Ni2TiO4 (Fd-3m)

Ni2TiO4 was derived from Fe2TiO4 (Fd-3m) by replacing Fe by Ni.

How was it computed?
VASP relaxed the cell in PBEsol, with PBE PAW potentials (O, Ti_sv, Ni), a 520 eV cutoff, Gaussian smearing of 0.1 eV. That geometry also served for r2SCAN (VASP). A copy was also relaxed with the machine-learned potential PET-OMat-S.

Computing times, on virtual CPUs of a shared server
Method | k-points | One run
PBEsol (VASP) | 7×7×7 | 4.1 min on 2 CPUs
r2SCAN (VASP) | 7×7×7 | 6.5 min on 8 CPUs
PET-OMat-S | n/a | under 1 s on 1 CPU
One run is the wall time to compute the 14-atom cell from scratch, at fixed geometry with those k-points, plus any analysis of its bands, orbitals and charges, which differs between methods.

Bulk Ni2TiO4 was computed with parallel spins. At its relaxed geometry under PBEsol, one antiparallel start ends within 15 meV per magnetic atom, so the true order is left open.

Where are the atoms?
{"space_group": "Fd-3m (No. 227, origin choice 1)", "abc_angstrom": [8.267, 8.267, 8.267], "angles": [90, 90, 90], "sites": [["O", "32e", 0.1289, 0.1289, 0.3711], ["Ti", "8b", 0, 0, 0.5], ["Ni", "16c", 0.125, 0.125, 0.125]]}

Ti has 4 O at 1.85 Å; Ni has 6 O at 2.03 Å.

What is known of its stability?
At 0 K, PET-OMat-S finds no imaginary vibration at the zone centre.

What does the calculation predict?
Property | Method and value
Band gap (eV) | PBEsol gives 0.64, r2SCAN gives 1.87
Formation energy (eV/atom) | PBEsol gives −1.722
Spin moment per atom (μB) | PBEsol gives 0.57, r2SCAN gives 0.57
Volume per atom (Å³) | PBEsol gives 10.09, PET-OMat-S gives 10.63
Bulk modulus (GPa) | PET-OMat-S gives 178
Harmonic-mean electron mass (m_e) | PBEsol gives 2.578, r2SCAN gives 2.196
Harmonic-mean hole mass (m_e) | PBEsol gives 1.68, r2SCAN gives 1.59

In PBEsol the valence edge is mainly Ni d and O p; the conduction edge is mainly Ni d and Ti d.